Relaxed structures: AgAlS2

Films of AgAlS2 with (110) faces were cut to different thicknesses. Each has the bulk's composition, and bare surfaces. The in-plane lattice was held at the bulk's, and all atoms relaxed.

The (110) surface of AgAlS2 (I-42d), 4.0 Å film, relaxed in PBEsol (VASP):
8
Lattice="6.5659 0 0 -1.7432 6.3303 0 0 0 15.2863" pbc="T T F"
S 1.918 1.02 6.115
S 4.646 4.055 6.792
Al -1.266 6.15 7.28
Ag 2.27 3.018 7.428
Ag 1.399 6.183 7.858
Al -0.394 2.985 8.006
S 5.518 0.89 8.494
S 1.046 4.185 9.171

The (110) surface of AgAlS2 (I-42d), 6.0 Å film, relaxed in PBEsol (VASP):
12
Lattice="6.5659 0 0 -1.7432 6.3303 0 0 0 17.2758" pbc="T T F"
S 2.128 0.736 6.249
S 4.775 4.107 6.743
Ag 2.598 2.934 7.176
Al -1.37 6.249 7.213
S 5.359 0.967 8.397
Ag 2.812 0.358 8.638
Al 5.625 3.218 8.638
S 1.159 4.072 8.879
Al 2.589 2.827 10.063
Ag -1.471 6.212 10.1
S 4.542 3.801 10.532
S 2.267 0.918 11.027

The (110) surface of AgAlS2 (I-42d), 8.0 Å film, relaxed in PBEsol (VASP):
16
Lattice="6.5659 0 0 -1.7432 6.3303 0 0 0 19.2653" pbc="T T F"
S 2.054 0.765 6.134
S 4.797 4.089 6.731
Ag 2.648 2.888 7.132
Al -1.335 6.227 7.23
Ag 2.979 0.145 8.348
S 5.473 0.906 8.568
Al 5.632 3.189 8.609
S 1.198 3.947 8.838
S 4.481 3.947 10.427
S 2.19 0.906 10.697
Al 2.349 3.189 10.656
Ag 6.262 0.145 10.917
Al 1.948 6.227 12.035
Ag -0.635 2.888 12.134
S 1.514 4.089 12.534
S 5.337 0.765 13.131

The (110) surface of AgAlS2 (I-42d), 9.9 Å film, relaxed in PBEsol (VASP):
20
Lattice="6.5659 0 0 -1.7432 6.3303 0 0 0 21.2549" pbc="T T F"
S 2.066 0.709 6.121
S 4.771 4.061 6.807
Ag 2.623 2.829 7.133
Al -1.33 6.205 7.233
Ag 2.964 0.136 8.362
S 5.455 0.892 8.52
Al 5.637 3.159 8.667
S 1.197 3.941 8.819
S 4.527 3.841 10.546
Ag 6.547 0.014 10.627
Al 2.343 3.217 10.627
S 2.322 0.946 10.709
S 1.341 4.13 12.436
Al 3.274 0.057 12.588
S 5.411 0.834 12.735
Ag 5.479 3.436 12.893
Al -1.513 5.965 14.022
Ag 2.792 3.05 14.122
S 2.174 0.653 14.448
S 4.688 4.15 15.134
